CaFeF5 (Immm)

CaFeF5 was derived from CaCrF5 (Immm) by replacing Cr by Fe.

Structure relaxed by r2SCAN in the program VASP. Also run on that structure: the hybrid HSE06 (VASP). Relaxed separately: PBEsol (Quantum ESPRESSO).

Computing times, on virtual CPUs of a shared Intel Xeon server
Method | k-points | One run
r2SCAN (VASP) | 6×6×5 | not given
PBEsol (Quantum ESPRESSO) | 6×6×5 | 3.2 min on 16 CPUs
HSE06 (VASP) | 4×4×3 | not given
PBEsol+DMFT (w2dynamics) | 10×10×10 | not given
One run is the wall time to compute the 14-atom cell from scratch, at fixed geometry with those k-points, plus any analysis of its bands, orbitals and charges, which differs between methods. DMFT's k-points and times are for primitive cells, which can have fewer atoms, and one run covers its bands and all the iterations of its loop.

Bulk CaFeF5 was computed with one antiparallel order, which can lower its symmetry. At its relaxed geometry under PBEsol, the parallel order ends about 115 meV per magnetic atom higher, and no other order was tried.

Property | Method and value
Band gap (eV) | r2SCAN gives 2.50, HSE06 gives 5.00, PBEsol gives 1.39
Formation energy (eV/atom) | r2SCAN gives −3.283, PBEsol gives −2.925
Volume per atom (Å³) | r2SCAN gives 14.82, PBEsol gives 14.76

In r2SCAN the gap is direct; the valence edge is mainly F p and Fe d; the conduction edge is mainly Fe d. Dynamical mean-field theory (PBEsol+DMFT in w2dynamics; U = 7.2 eV and J = 0.82 eV on Fe d; a static U of 12 eV on F p) describes the paramagnet at 600 K. Such results depend on U and J, and a gap is typically 0.6 eV off. The paramagnet is an insulator, whose states are 55% Fe d just below the gap and 98% just above. It has a gap of about 5.7 eV and unscreened d moments of up to 4.8 μB.

A sample of this composition has been made, with a cell that fits P21/c (Graulich et al., 2003).

At 0 K, the machine-learned potential SevenNet-0 finds no imaginary vibration in a supercell of 56 atoms.

The crystal is orthorhombic (Immm). Its 14-atom cell in extended XYZ format, in Å:
14
Lattice="-1.9315 3.2785 -4.0948 1.9315 -3.2785 -4.0948 -3.8623 -6.5567 0" pbc="T T T"
F -1.931 -6.557 -4.095
F -3.862 -4.605 -4.095
F -3.863 -1.951 -4.095
F 0 0 -5.986
F 0 0 -2.204
F -1.931 0 -4.095
F 0 -4.606 -4.095
F 0 -1.951 -4.095
F -1.931 -3.278 -1.891
F -1.931 -3.278 -6.299
Ca 0 0 0
Ca -1.931 -3.278 -4.095
Fe 0 0 -4.095
Fe -1.931 -3.278 0